Computed properties of Cu2InSb (Pmc21)

Cu2InSb was derived from Cu2InSn (P21/m) by relaxing it anew from a structure of space group Pmc21, then replacing Sn by Sb.

The DFT code relaxed the cell in PBEsol, with the DFT code's soft PAW datasets, plane waves to 420 eV, Gaussian smearing of 0.1 eV. A copy was also relaxed with the hybrid HSE06, the machine-learned potential MACE-MPA-0 and r2SCAN.

Computing times, on virtual CPUs of a shared AMD EPYC server
Method | k-points | One run
PBEsol | 10×8×6 | 2 min on 1 CPU
r2SCAN | 10×8×6 | 1.8 min on 1 CPU
HSE06 | 8×7×5 | 79 s on 8 CPUs
MACE-MPA-0 | n/a | under 1 s on 1 CPU
One run is the wall time to compute the 8-atom cell from scratch, at fixed geometry with those k-points, plus any analysis of its bands, orbitals and charges, which differs between methods.

HSE06 tends to make a metal's bands too wide and its moments too large, so a GGA is often nearer to measurement. The density of states is a broadened average over interpolated bands, and can be 20% or more from the value at the Fermi level itself. A review of the runs doubts the shear modulus, bulk modulus, volume per atom, formation energy and density of states from r2SCAN, as this method may have relaxed the cell to another structure than the given one.

The crystal is orthorhombic (Pmc21). Its primitive cell in extended XYZ format, in Å:
8
Lattice="4.083 0 0 0 5.1868 0 0 0 6.7225" pbc="T T T"
Cu 0 0.592 0.034
Cu 0 4.595 3.396
Cu 2.042 1.955 0.393
Cu 2.042 3.231 3.755
In 0 1.956 2.413
In 0 3.231 5.774
Sb 2.042 0.712 4.67
Sb 2.042 4.475 1.308

Property | Method and value
Formation energy (eV/atom) | PBEsol gives 0.045, HSE06 gives 0.010, MACE-MPA-0 gives 0.057, r2SCAN gives 0.060
Volume per atom (Å³) | PBEsol gives 17.80, HSE06 gives 18.78, MACE-MPA-0 gives 18.84, r2SCAN gives 19.16
Bulk modulus (GPa) | PBEsol gives 86, MACE-MPA-0 gives 69, r2SCAN gives 62
Density of states within 0.4 eV of E_F (states/eV per atom) | PBEsol gives 0.31, HSE06 gives 0.27, r2SCAN gives 0.31
Shear modulus (GPa) | PBEsol gives 29, MACE-MPA-0 gives 15, r2SCAN gives 15
Debye temperature from elasticity (K) | PBEsol gives 236, MACE-MPA-0 gives 175, r2SCAN gives 176

It has no band gap in PBEsol. It has none in HSE06 either.

At 0 K, PBEsol finds no imaginary vibration at the zone centre. In PBEsol it is unstable against its elements.